Relaxed structures: CdZn5O6

In CdZn5O6, one Zn atom in 10 (site 4 of 5) was replaced by Al, Mn or Y. All runs used one cell of 24 atoms, in which the atoms and the lattice relaxed.

CdZn5O6 (Pm), relaxed in r2SCAN:
{"group": "Pm", "cell": {"a": 5.677, "b": 3.264, "c": 8.065, "beta": 90.03}, "sites": [["Cd", "1b", 0.333, 0.5, 0.3393], ["O", "1a", 0.1639, 0, 0.9241], ["O", "1a", 0.5241, 0, 0.2292], ["O", "1a", 0.8352, 0, 0.58], ["O", "1b", 0.3312, 0.5, 0.6091], ["O", "1b", 0.6707, 0.5, 0.9089], ["O", "1b", 0.978, 0.5, 0.244], ["Zn", "1a", 0.1594, 0, 0.6795], ["Zn", "1a", 0.504, 0, 0.9879], ["Zn", "1a", 0.8336, 0, 0.3319], ["Zn", "1b", 0.672, 0.5, 0.6656], ["Zn", "1b", 0.9948, 0.5, 0.0006]]}

CdZn5O6 (Pm), relaxed in PBEsol:
{"group": "Pm", "cell": {"a": 5.67, "b": 3.259, "c": 8.052, "beta": 90.06}, "sites": [["Cd", "1b", 0.3328, 0.5, 0.3393], ["O", "1a", 0.164, 0, 0.9238], ["O", "1a", 0.5238, 0, 0.2296], ["O", "1a", 0.8352, 0, 0.5802], ["O", "1b", 0.3313, 0.5, 0.6087], ["O", "1b", 0.6705, 0.5, 0.9092], ["O", "1b", 0.9782, 0.5, 0.2439], ["Zn", "1a", 0.1596, 0, 0.6789], ["Zn", "1a", 0.5038, 0, 0.9881], ["Zn", "1a", 0.8338, 0, 0.3323], ["Zn", "1b", 0.672, 0.5, 0.6656], ["Zn", "1b", 0.9951, 0.5, 0.0003]]}

CdZn5O6 (Pm), relaxed in HSE06:
{"group": "Pm", "cell": {"a": 5.698, "b": 3.278, "c": 8.085, "beta": 90.03}, "sites": [["Cd", "1a", 0.3329, 0, 0.3382], ["O", "1a", 0.3314, 0, 0.607], ["O", "1a", 0.6704, 0, 0.9096], ["O", "1a", 0.9792, 0, 0.2446], ["O", "1b", 0.1641, 0.5, 0.9236], ["O", "1b", 0.5225, 0.5, 0.231], ["O", "1b", 0.835, 0.5, 0.5803], ["Zn", "1a", 0.6715, 0, 0.666], ["Zn", "1a", 0.9952, 0, 0.0005], ["Zn", "1b", 0.1604, 0.5, 0.6786], ["Zn", "1b", 0.5041, 0.5, 0.989], ["Zn", "1b", 0.8333, 0.5, 0.3316]]}

Al substituting for Zn (site 4 of 5) in CdZn5O6 (Pm), 1 in 10, relaxed in r2SCAN:
24
Lattice="0 -6.4989 0 5.7238 -3.2494 0.0211 0.03 3.2494 7.9895" pbc="T T T"
O 2.709 -1.625 1.842
O 2.589 -4.874 1.905
O 0.201 -3.386 2.018
O 0.201 0.137 2.018
Al 0.977 -4.874 2.634
Cd 3.831 -6.498 2.718
Cd 3.831 -3.251 2.718
Zn 0.964 -1.625 2.667
O 0.978 -4.874 4.445
O 0.953 -1.625 4.641
O 3.855 -6.506 4.902
O 3.855 -3.242 4.902
Zn 1.916 -3.238 5.297
Zn 1.916 -0.011 5.297
Zn 4.831 -4.874 5.442
Zn 4.831 -1.625 5.453
O 1.895 -3.254 7.259
O 1.895 0.004 7.259
O 4.806 -4.874 7.425
O 4.809 -1.625 7.463
Zn 2.87 -4.874 7.885
Zn 2.851 -1.625 7.891
Zn 0.062 -3.235 7.987
Zn 0.062 -0.015 7.987

Al substituting for Zn (site 4 of 5) in CdZn5O6 (Pm), 1 in 10, relaxed in PBEsol:
24
Lattice="0 -6.4919 0 5.7097 -3.246 0.02 0.0284 3.246 7.9825" pbc="T T T"
O 2.708 -1.623 1.841
O 2.59 -4.869 1.901
O 0.194 -3.373 2.014
O 0.194 0.127 2.014
Al 0.97 -4.869 2.636
Cd 3.819 -6.492 2.717
Cd 3.819 -3.246 2.717
Zn 0.964 -1.623 2.67
O 0.972 -4.869 4.454
O 0.95 -1.623 4.639
O 3.844 -6.498 4.891
O 3.844 -3.24 4.891
Zn 1.909 -3.236 5.293
Zn 1.909 -0.01 5.293
Zn 4.818 -4.869 5.434
Zn 4.816 -1.623 5.443
O 1.893 -3.251 7.254
O 1.893 0.005 7.254
O 4.793 -4.869 7.415
O 4.797 -1.623 7.45
Zn 2.863 -4.869 7.878
Zn 2.844 -1.623 7.882
Zn 0.06 -3.232 7.978
Zn 0.06 -0.014 7.978

Al substituting for Zn (site 4 of 5) in CdZn5O6 (Pm), 1 in 10, relaxed in HSE06:
24
Lattice="0 -6.5281 0 5.7356 -3.2641 0.0154 0.022 3.2641 8.0186" pbc="T T T"
O 2.593 -4.896 1.925
O 2.726 -1.632 1.86
O 0.198 -3.405 2.029
O 0.198 0.141 2.029
Al 0.974 -4.896 2.646
Cd 3.839 -6.526 2.717
Cd 3.839 -3.266 2.717
Zn 0.972 -1.632 2.68
O 0.974 -4.896 4.458
O 0.952 -1.632 4.659
O 3.854 -6.535 4.896
O 3.854 -3.258 4.896
Zn 1.914 -3.253 5.317
Zn 1.914 -0.011 5.317
Zn 4.829 -4.896 5.45
Zn 4.82 -1.632 5.461
O 1.895 -3.269 7.286
O 1.895 0.005 7.286
O 4.809 -4.896 7.44
O 4.812 -1.632 7.48
Zn 2.868 -4.896 7.923
Zn 2.846 -1.632 7.927
Zn 0.054 -3.247 8.015
Zn 0.054 -0.017 8.015

Mn substituting for Zn (site 4 of 5) in CdZn5O6 (Pm), 1 in 10, spin-polarized, relaxed in r2SCAN:
24
Lattice="0 -6.5496 0 5.6718 -3.2748 -0.0042 -0.0059 3.2748 8.1149" pbc="T T T"
O 2.706 -4.912 1.845
O 0.113 -3.243 1.948
O 2.709 -1.637 1.853
O 0.113 -0.032 1.948
Mn 0.919 -4.912 2.732
Zn 0.952 -1.637 2.688
Cd 3.78 -6.547 2.751
Cd 3.78 -3.278 2.751
O 0.937 -1.637 4.698
O 0.933 -4.912 4.782
O 3.79 -6.547 4.93
O 3.79 -3.278 4.93
Zn 1.862 -3.266 5.42
Zn 1.862 -0.009 5.42
Zn 4.765 -4.912 5.506
Zn 4.747 -1.637 5.516
O 1.869 -3.272 7.382
O 1.869 -0.002 7.382
O 4.741 -4.912 7.482
O 4.731 -1.637 7.482
Zn 2.81 -4.912 8.017
Zn 2.811 -1.637 8.017
Zn 0.019 -3.282 8.101
Zn 0.019 0.007 8.101

Mn substituting for Zn (site 4 of 5) in CdZn5O6 (Pm), 1 in 10, spin-polarized, relaxed in PBEsol:
24
Lattice="0 -6.5428 0 5.653 -3.2714 -0.015 -0.0213 3.2714 8.0913" pbc="T T T"
O 2.661 -4.907 1.842
O 2.708 -1.636 1.848
O 0.128 -3.253 1.955
O 0.128 -0.019 1.955
Cd 3.771 -6.534 2.734
Mn 0.909 -4.907 2.718
Cd 3.771 -3.28 2.734
Zn 0.957 -1.636 2.692
O 0.907 -4.907 4.739
O 0.921 -1.636 4.687
O 3.764 -6.538 4.906
O 3.764 -3.276 4.906
Zn 1.84 -3.266 5.392
Zn 1.84 -0.005 5.392
Zn 4.735 -4.907 5.48
Zn 4.712 -1.636 5.487
O 1.849 -3.272 7.354
O 1.849 0.001 7.354
O 4.714 -4.907 7.456
O 4.7 -1.636 7.458
Zn 2.789 -4.907 7.989
Zn 2.782 -1.636 7.982
Zn 0.006 -3.277 8.078
Zn 0.006 0.006 8.078

Mn substituting for Zn (site 4 of 5) in CdZn5O6 (Pm), 1 in 10, spin-polarized, relaxed in HSE06:
24
Lattice="0 -6.5701 0 5.7028 -3.285 0.0073 0.0105 3.285 8.1381" pbc="T T T"
O 2.758 -4.928 1.869
O 0.097 -3.247 1.949
O 2.727 -1.643 1.878
O 0.097 -0.038 1.949
Zn 0.948 -1.643 2.684
Cd 3.802 -6.571 2.755
Mn 0.928 -4.928 2.754
Cd 3.802 -3.284 2.755
O 0.954 -1.643 4.715
O 0.959 -4.928 4.82
O 3.823 -6.57 4.934
O 3.823 -3.285 4.934
Zn 1.891 -3.273 5.446
Zn 1.891 -0.012 5.446
Zn 4.797 -4.928 5.52
Zn 4.788 -1.643 5.535
O 1.898 -3.28 7.413
O 1.898 -0.005 7.413
O 4.777 -4.928 7.503
O 4.772 -1.643 7.502
Zn 2.839 -4.928 8.055
Zn 0.032 -3.292 8.125
Zn 2.848 -1.643 8.065
Zn 0.032 0.007 8.125

Y substituting for Zn (site 4 of 5) in CdZn5O6 (Pm), 1 in 10, relaxed in r2SCAN:
24
Lattice="0 -6.6025 0 5.7661 -3.3013 0.0217 0.0308 3.3013 8.2037" pbc="T T T"
O 2.855 -4.952 1.847
O 0.079 -3.215 1.916
O 2.731 -1.651 1.88
O 0.079 -0.086 1.916
Zn 0.972 -1.651 2.734
Cd 3.843 -6.634 2.82
Y 0.961 -4.952 2.767
Cd 3.843 -3.27 2.82
O 0.977 -1.651 4.755
O 0.993 -4.952 4.94
O 3.878 -6.596 5.019
O 3.878 -3.308 5.019
Zn 1.948 -3.257 5.539
Zn 1.948 -0.044 5.539
Zn 4.865 -4.952 5.583
Zn 4.824 -1.651 5.596
O 1.935 -3.29 7.502
O 1.935 -0.012 7.502
O 4.848 -4.952 7.589
O 4.841 -1.651 7.562
Zn 2.894 -4.952 8.118
Zn 0.037 -3.322 8.118
Zn 2.924 -1.651 8.076
Zn 0.037 0.021 8.118

Y substituting for Zn (site 4 of 5) in CdZn5O6 (Pm), 1 in 10, relaxed in PBEsol:
24
Lattice="0 -6.5917 0 5.7496 -3.2958 0.0201 0.0285 3.2958 8.1851" pbc="T T T"
O 2.844 -4.944 1.847
O 0.077 -3.212 1.915
O 2.726 -1.648 1.877
O 0.077 -0.084 1.915
Zn 0.968 -1.648 2.733
Cd 3.83 -6.622 2.813
Y 0.955 -4.944 2.764
Cd 3.83 -3.265 2.813
O 0.973 -1.648 4.746
O 0.99 -4.944 4.927
O 3.867 -6.585 5
O 3.867 -3.303 5
Zn 1.94 -3.253 5.522
Zn 1.94 -0.043 5.522
Zn 4.851 -4.944 5.566
Zn 4.81 -1.648 5.578
O 1.929 -3.285 7.485
O 4.825 -1.648 7.544
O 1.929 -0.011 7.485
O 4.831 -4.944 7.569
Zn 2.885 -4.944 8.098
Zn 0.035 -3.315 8.1
Zn 2.912 -1.648 8.058
Zn 0.035 0.019 8.1

Y substituting for Zn (site 4 of 5) in CdZn5O6 (Pm), 1 in 10, relaxed in HSE06:
24
Lattice="0 -6.6361 0 5.7879 -3.318 0.018 0.0256 3.318 8.2211" pbc="T T T"
O 2.86 -4.977 1.868
O 0.079 -3.242 1.934
O 2.751 -1.659 1.901
O 0.079 -0.076 1.934
Zn 0.977 -1.659 2.737
Cd 3.858 -6.664 2.813
Y 0.964 -4.977 2.769
Cd 3.858 -3.29 2.813
O 0.977 -1.659 4.768
O 0.991 -4.977 4.931
O 3.887 -6.631 5.007
O 3.887 -3.323 5.007
Zn 1.953 -3.276 5.548
Zn 1.953 -0.042 5.548
Zn 4.873 -4.977 5.584
Zn 4.833 -1.659 5.601
O 1.938 -3.307 7.519
O 1.938 -0.012 7.519
O 4.862 -4.977 7.599
O 4.854 -1.659 7.575
Zn 2.9 -4.977 8.144
Zn 0.032 -3.338 8.138
Zn 2.928 -1.659 8.1
Zn 0.032 0.02 8.138
